Relaxed structures: GaAl2As3

Hydrostatic pressure was applied to GaAl2As3. The atoms and the lattice relaxed at each pressure.

GaAl2As3 (I-4m2), relaxed in r2SCAN (VASP):
{"group": "I-4m2", "cell": {"a": 4.016, "c": 16.994}, "sites": [["Al", "4e", 0, 0, 0.3334], ["As", "2d", 0, 0.5, 0.75], ["As", "4f", 0, 0.5, 0.0836], ["Ga", "2a", 0, 0, 0]]}

GaAl2As3 (I-4m2), relaxed in vdW-DF2 (VASP):
{"group": "I-4m2", "cell": {"a": 4.151, "c": 17.545}, "sites": [["Al", "4e", 0, 0, 0.3328], ["As", "2d", 0, 0.5, 0.75], ["As", "4f", 0, 0.5, 0.0851], ["Ga", "2a", 0, 0, 0]]}

GaAl2As3 (I-4m2), relaxed in WC (SIESTA):
{"group": "I-4m2", "cell": {"a": 4.036, "c": 17.065}, "sites": [["Al", "4e", 0, 0, 0.3334], ["As", "2d", 0, 0.5, 0.75], ["As", "4f", 0, 0.5, 0.0837], ["Ga", "2a", 0, 0, 0]]}

GaAl2As3 (I-4m2), at 1 GPa, relaxed in r2SCAN (VASP):
{"group": "I-4m2", "cell": {"a": 3.999, "c": 16.92}, "sites": [["Al", "4e", 0, 0, 0.3334], ["As", "2d", 0, 0.5, 0.75], ["As", "4f", 0, 0.5, 0.0836], ["Ga", "2a", 0, 0, 0]]}

GaAl2As3 (I-4m2), at 1 GPa, relaxed in PBEsol (GPAW):
{"group": "I-4m2", "cell": {"a": 4.008, "c": 16.94}, "sites": [["Al", "4e", 0, 0, 0.3333], ["As", "2d", 0, 0.5, 0.75], ["As", "4f", 0, 0.5, 0.0838], ["Ga", "2a", 0, 0, 0]]}

GaAl2As3 (I-4m2), at 1 GPa, relaxed in LDA (VASP):
{"group": "I-4m2", "cell": {"a": 3.972, "c": 16.792}, "sites": [["Al", "4e", 0, 0, 0.3336], ["As", "2d", 0, 0.5, 0.75], ["As", "4f", 0, 0.5, 0.083], ["Ga", "2a", 0, 0, 0]]}

GaAl2As3 (I-4m2), at 1 GPa, relaxed in vdW-DF2 (VASP):
{"group": "I-4m2", "cell": {"a": 4.126, "c": 17.439}, "sites": [["Al", "4e", 0, 0, 0.3328], ["As", "2d", 0, 0.5, 0.75], ["As", "4f", 0, 0.5, 0.085], ["Ga", "2a", 0, 0, 0]]}

GaAl2As3 (I-4m2), at 2 GPa, relaxed in r2SCAN (VASP):
{"group": "I-4m2", "cell": {"a": 3.982, "c": 16.849}, "sites": [["Al", "4e", 0, 0, 0.3334], ["As", "2d", 0, 0.5, 0.75], ["As", "4f", 0, 0.5, 0.0835], ["Ga", "2a", 0, 0, 0]]}

GaAl2As3 (I-4m2), at 2 GPa, relaxed in PBEsol (GPAW):
{"group": "I-4m2", "cell": {"a": 3.992, "c": 16.866}, "sites": [["Al", "4e", 0, 0, 0.3333], ["As", "2d", 0, 0.5, 0.75], ["As", "4f", 0, 0.5, 0.0838], ["Ga", "2a", 0, 0, 0]]}

GaAl2As3 (I-4m2), at 2 GPa, relaxed in LDA (VASP):
{"group": "I-4m2", "cell": {"a": 3.956, "c": 16.723}, "sites": [["Al", "4e", 0, 0, 0.3336], ["As", "2d", 0, 0.5, 0.75], ["As", "4f", 0, 0.5, 0.083], ["Ga", "2a", 0, 0, 0]]}

GaAl2As3 (I-4m2), at 2 GPa, relaxed in vdW-DF2 (VASP):
{"group": "I-4m2", "cell": {"a": 4.103, "c": 17.343}, "sites": [["Al", "4e", 0, 0, 0.3329], ["As", "2d", 0, 0.5, 0.75], ["As", "4f", 0, 0.5, 0.085], ["Ga", "2a", 0, 0, 0]]}

GaAl2As3 (I-4m2), at 3 GPa, relaxed in r2SCAN (VASP):
{"group": "I-4m2", "cell": {"a": 3.967, "c": 16.783}, "sites": [["Al", "4e", 0, 0, 0.3334], ["As", "2d", 0, 0.5, 0.75], ["As", "4f", 0, 0.5, 0.0835], ["Ga", "2a", 0, 0, 0]]}

GaAl2As3 (I-4m2), at 3 GPa, relaxed in PBEsol (GPAW):
{"group": "I-4m2", "cell": {"a": 3.976, "c": 16.797}, "sites": [["Al", "4e", 0, 0, 0.3333], ["As", "2d", 0, 0.5, 0.75], ["As", "4f", 0, 0.5, 0.0838], ["Ga", "2a", 0, 0, 0]]}

GaAl2As3 (I-4m2), at 3 GPa, relaxed in LDA (VASP):
{"group": "I-4m2", "cell": {"a": 3.941, "c": 16.656}, "sites": [["Al", "4e", 0, 0, 0.3336], ["As", "2d", 0, 0.5, 0.75], ["As", "4f", 0, 0.5, 0.083], ["Ga", "2a", 0, 0, 0]]}

GaAl2As3 (I-4m2), at 3 GPa, relaxed in vdW-DF2 (VASP):
{"group": "I-4m2", "cell": {"a": 4.082, "c": 17.253}, "sites": [["Al", "4e", 0, 0, 0.3329], ["As", "2d", 0, 0.5, 0.75], ["As", "4f", 0, 0.5, 0.0849], ["Ga", "2a", 0, 0, 0]]}

GaAl2As3 (I-4m2), at 3 GPa, relaxed in WC (SIESTA):
{"group": "I-4m2", "cell": {"a": 3.984, "c": 16.843}, "sites": [["Al", "4e", 0, 0, 0.3334], ["As", "2d", 0, 0.5, 0.75], ["As", "4f", 0, 0.5, 0.0836], ["Ga", "2a", 0, 0, 0]]}
